Computed properties of Ba2ErPO6 (Fm-3m)

Ba2ErPO6 was derived from Ba2ErSbO6 (Fm-3m) by replacing Sb by P.

Our DFT code relaxed the cell in PBEsol, with our DFT code's soft PAW datasets, plane waves to 420 eV, Gaussian smearing of 0.1 eV. That geometry also served for the hybrid HSE06 (our DFT code). A copy was also relaxed with LDA+U (VASP; U = 6 eV on Er f).

Computing times, on virtual CPUs of a shared AMD EPYC server
Method | k-points | One run
PBEsol (our DFT code) | 7×7×7 | 25 s on 1 CPU
LDA+U (VASP) | 7×7×7 | not given
r2SCAN (VASP) | 7×7×7 | not given
HSE06 (our DFT code) | 7×7×7 | 3.8 min on 12 CPUs
sX-LDA (VASP) | 4×4×4 | not given
One run is the wall time to compute the 10-atom cell from scratch, at fixed geometry with those k-points, plus any analysis of its bands, orbitals and charges, which differs between methods.

The formation energy's elemental references include orthorhombic P. PBEsol: Without U the 4f levels lie too near the Fermi level. HSE06: An open 4f shell can settle in one of several states, which need not be the lowest. LDA+U: An open 4f shell can settle in one of several states. HSE06 tends to make a metal's bands too wide and its moments too large, so a GGA is often nearer to measurement. The density of states is a broadened average over interpolated bands, and can be 20% or more from the value at the Fermi level itself. The spins were started parallel, and another order may lie lower. A review of the runs doubts the band gap and density of states from HSE06 (our DFT code), as the run may have ended in a false, metastable or unconverged electronic or spin state.

data_Ba2ErPO6
_symmetry_space_group_name_H-M 'Fm-3m'
_symmetry_Int_Tables_number 225
_cell_length_a 7.965
_cell_length_b 7.965
_cell_length_c 7.965
_cell_angle_alpha 90
_cell_angle_beta 90
_cell_angle_gamma 90
loop_
_atom_site_label
_atom_site_fract_x
_atom_site_fract_y
_atom_site_fract_z
O1 0 0 0.2803
P1 0 0 0.5
Ba1 0.25 0.25 0.25
Er1 0 0 0

Method | Formation energy (eV/atom) | Spin moment per atom (μB) | Volume per atom (Å³) | Density of states at E_F (states/eV per atom)
PBEsol | −2.827 | 0.30 | 12.63 | 0.91
HSE06 | n/a | 0.30 | n/a | 0.71
LDA+U | n/a | 0.30 | 12.28 | n/a

It has no band gap in PBEsol. It has none in HSE06 either. The hybrid HSE06 in the program VASP has no result, as it failed a test of convergence.

At 0 K, the machine-learned potential MACE-MPA-0 finds no imaginary vibration in a supercell of 80 atoms.